Relaxed structures: GaSb

Biaxial strain was applied to GaSb in the (001) plane. Positive strain is tensile. The atoms and the rest of the lattice relaxed, so that the only stress is the imposed one.

GaSb (F-43m), +3% biaxial strain in the (001) plane, other dimensions held, relaxed in PBEsol (VASP):
{"group": "I-4m2", "cell": {"a": 4.452, "c": 6.112}, "sites": [["Ga", "2a", 0, 0, 0], ["Sb", "2d", 0, 0.5, 0.75]]}
